Monoclinic MnHgSeTe from first principles

MnHgSeTe was modelled from CdHgSeTe (P3m1; itself made from CdTe by substitution) by replacing Cd by Mn.

PBEsol: plane-wave DFT (our DFT code), gave the structure
HSE06: hybrid DFT (our DFT code), relaxed for itself

Computing times, on virtual CPUs of a shared Intel Xeon server
Method | k-points | One run
PBEsol (our DFT code) | 5×3×2 | 2.2 min on 2 CPUs
r2SCAN (our DFT code) | 5×3×2 | 2.2 min on 2 CPUs
HSE06 (our DFT code) | 4×2×1 | 2.3 min on 4 CPUs
HISS (our DFT code) | 4×2×1 | 2.6 min on 4 CPUs
One run is the wall time to compute the 16-atom cell from scratch, at fixed geometry with those k-points, plus any analysis of its bands, orbitals and charges, which differs between methods. Semilocal runs correct the energies, forces and stresses of HSE06 (our DFT code) and HISS (our DFT code) for a coarse k-mesh, and a single run's time leaves them out.

Spin-orbit coupling is left out of the properties listed below, though the crystal holds Hg and Te. The formation energy's elemental references include antiferromagnetic fcc Mn. The HSE06 k-mesh is coarse, which can put its gap about 0.1 eV off. Bulk MnHgSeTe was computed with one antiparallel order, which can lower its symmetry. At its relaxed geometry under PBEsol, the parallel order ends about 130 meV per magnetic atom higher, and no other order was tried.

The crystal is monoclinic (Cm). Its 16-atom cell in POSCAR format:
MnHgSeTe
1.0
4.3609 0 0
0 7.4056 -0.0483
0 -0.0905 14.2226
Se Mn Te Hg
4 4 4 4
Direct
0 0.3272 0.2056
0.5 0.1705 0.421
0.5 0.8272 0.2056
0 0.6705 0.421
0.5 0.1616 0.2464
0.5 0.1631 0.7489
0 0.6616 0.2464
0 0.6631 0.7489
0 0.3275 0.6851
0.5 0.1734 0.9341
0.5 0.8275 0.6851
0 0.6734 0.9341
0 0.3403 0.0212
0 0.3364 0.4878
0.5 0.8403 0.0212
0.5 0.8364 0.4878

Property | Method and value
Band gap (eV) | PBEsol gives 0.00, HSE06 gives 0.63
Formation energy (eV/atom) | PBEsol gives −0.113, HSE06 gives −0.571
Volume per atom (Å³) | PBEsol gives 28.71, HSE06 gives 30.65
Bulk modulus (GPa) | PBEsol gives 44

It has no band gap in PBEsol. The hybrid HISS in our DFT code disagrees on the band gap, giving 0.89 eV. LMBJ in the program VASP has no result, as it failed a test of convergence.

At 0 K, PBEsol finds no imaginary vibration at the zone centre. The machine-learned potential SevenNet-l3i5 relaxes the crystal into a higher symmetry, or very nearly so.